Ag2TiS3 (Cc)

Ag2TiS3 was modelled from Ag2GeS3 (Cc) by replacing Ge by Ti.

We optimised the atoms and lattice with plane-wave HSE06, keeping the symmetry. For comparison we relaxed it with r2SCAN, the machine-learned potential PET-OMAD-S and the hybrid r2SCAN0.

Computing times, on virtual CPUs of a shared AMD EPYC server
Method | k-points | One run
HSE06 | 3×3×3 | 74 s on 2 CPUs
r2SCAN | 5×5×4 | 2.1 min on 1 CPU
r2SCAN0 | 3×3×3 | 2.4 min on 2 CPUs
PET-OMAD-S | n/a | under 1 s on 1 CPU
One run is the wall time to compute the 12-atom cell from scratch, at fixed geometry with those k-points, plus any analysis of its bands, orbitals and charges, which differs between methods. Semilocal runs correct the energies, forces and stresses of HSE06 and r2SCAN0 for a coarse k-mesh, and a single run's time leaves them out.

The formation energy's elemental references include the S8 molecule. r2SCAN0 is a global hybrid on r2SCAN. r2SCAN0 typically makes a semiconductor's gap 0.7 eV too wide. The HSE06 k-mesh is coarse, which can put its gap about 0.05 eV off.

data_Ag2TiS3
_symmetry_space_group_name_H-M 'Cc'
_symmetry_Int_Tables_number 9
_cell_length_a 6.813
_cell_length_b 12.265
_cell_length_c 6.927
_cell_angle_alpha 90
_cell_angle_beta 107.34
_cell_angle_gamma 90
loop_
_atom_site_label
_atom_site_fract_x
_atom_site_fract_y
_atom_site_fract_z
S1 0.1043 0.4282 0.349
S2 0.1078 0.7269 0.3912
S3 0.1462 0.0844 0.3886
Ti1 0.4854 0.0782 0.4925
Ag1 0.0059 0.0892 0.0005
Ag2 0.4993 0.2461 0.0077

Ti has 4 S at 2.20 to 2.36 Å; Ag has 4 S at 2.54 to 2.63 Å.

Band gap (eV): HSE06 gives 2.07, r2SCAN gives 1.28, r2SCAN0 gives 2.95
Formation energy (eV/atom): HSE06 gives −0.771, r2SCAN gives −0.800, PET-OMAD-S gives −0.636
Volume per atom (Å³): HSE06 gives 23.02, r2SCAN gives 22.68, PET-OMAD-S gives 21.39, r2SCAN0 gives 22.83
Bulk modulus (GPa): PET-OMAD-S gives 35
Harmonic-mean hole mass (m_e): r2SCAN gives 1.13
Shear modulus (GPa): PET-OMAD-S gives 10
Debye temperature from elasticity (K): PET-OMAD-S gives 174

In HSE06 the gap is indirect.

At 0 K, HSE06 finds no imaginary vibration at the zone centre, though PBEsol in a DFT program finds a vibration that is very soft or unstable.